Trigonal MoSn3S8 from first principles

The starting structure is that of SnS2 (P6_3mc), with 1/4 of the Sn replaced by Mo in one ordered arrangement.

How was it computed?
The geometry is from rev-vdW-DF2 (VASP, 450 eV cutoff) under symmetry constraints. Single-point runs followed with the hybrid HSE06 (VASP) and mTASK (VASP). Values from r2SCAN+rVV10 (VASP) follow a separate relaxation.

Computing times, on virtual CPUs of a shared Intel Xeon server
Method | k-points | One run
rev-vdW-DF2 (VASP) | 10×10×2 | not given
mTASK (VASP) | 10×10×2 | not given
r2SCAN+rVV10 (VASP) | 10×10×2 | not given
HSE12 (VASP) | 6×6×1 | not given
HSE06 (VASP) | 10×10×2 | not given
PBEsol+DMFT (w2dynamics) | 10×10×2 | 9.1 min on 8 CPUs
One run is the wall time to compute the 12-atom cell from scratch, at fixed geometry with those k-points, plus any analysis of its bands, orbitals and charges, which differs between methods. HSE06 (VASP) takes its exact exchange from every second k-point along each axis. DMFT's k-points and times are for primitive cells, which can have fewer atoms, and one run covers its bands and all the iterations of its loop.

A machine-learned potential finds that this structure, once disturbed, distorts and gains at least 41 meV per atom. The formation energy's elemental references include the S8 molecule. HSE06 tends to make a metal's bands too wide and its moments too large, so a GGA is often nearer to measurement. mTASK is a more strongly nonlocal form of the meta-GGA TASK, made for the gaps of low-dimensional materials. The density of states is a broadened average over interpolated bands, and can be 20% or more from the value at the Fermi level itself.

Where are the atoms?
The crystal is trigonal (P3m1). Its primitive cell in fractional coordinates:
a, b, c = 3.582, 3.582, 23.525 Å; α, β, γ = 90°, 90°, 120°
S 0 0 0.3711
S 0.6667 0.3333 0.1227
S 0.3333 0.6667 0.0052
S 0.3333 0.6667 0.242
S 0 0 0.882
S 0.6667 0.3333 0.6266
S 0.3333 0.6667 0.4974
S 0.3333 0.6667 0.7529
Mo 0 0 0.064
Sn 0.6667 0.3333 0.3066
Sn 0.6667 0.3333 0.8175
Sn 0 0 0.5621

What does the calculation predict?
Formation energy (eV/atom): rev-vdW-DF2 gives −0.505, r2SCAN+rVV10 gives −0.561
Volume per atom (Å³): rev-vdW-DF2 gives 21.79, r2SCAN+rVV10 gives 21.85
Density of states within 0.4 eV of E_F (states/eV per atom): rev-vdW-DF2 gives 0.23, HSE06 gives 0.11, mTASK gives 0.18, r2SCAN+rVV10 gives 0.20

It has no band gap in rev-vdW-DF2, and the states at the Fermi level are mainly Mo d. It has none in HSE06 either. Dynamical mean-field theory (PBEsol+DMFT in w2dynamics; U = 3.2 eV and J = 0.53 eV on Mo d; a static U of 3 eV on S p) describes the paramagnet at 600 K. Such results depend on U and J, and some true Mott insulators stay metals. The paramagnet is a Fermi liquid. It has a mass enhancement of 1.6 and no large unscreened d moment.